Relaxed structures: Ga2PCl

In Ga2PCl, every Ga atom was replaced by Al or In. Each began in the structure of Ga2PCl, and the atoms and the lattice relaxed within its symmetry.

Al2PCl (P3m1), held on the lattice of Ga2PCl, relaxed in rev-vdW-DF2 (VASP):
{"group": "P3m1", "cell": {"a": 3.879, "c": 33.02}, "sites": [["Al", "1a", 0, 0, 0.0752], ["Al", "1a", 0, 0, 0.4063], ["Al", "1a", 0, 0, 0.5471], ["Al", "1a", 0, 0, 0.9605], ["Al", "1b", "1/3", "2/3", 0.2229], ["Al", "1b", "1/3", "2/3", 0.35], ["Al", "1c", "2/3", "1/3", 0.6766], ["Al", "1c", "2/3", "1/3", 0.7854], ["Cl", "1a", 0, 0, 0.6276], ["Cl", "1a", 0, 0, 0.8298], ["Cl", "1c", "2/3", "1/3", 0.1196], ["Cl", "1c", "2/3", "1/3", 0.915], ["P", "1a", 0, 0, 0.2112], ["P", "1a", 0, 0, 0.3286], ["P", "1b", "1/3", "2/3", 0.4269], ["P", "1b", "1/3", "2/3", 0.5321]]}
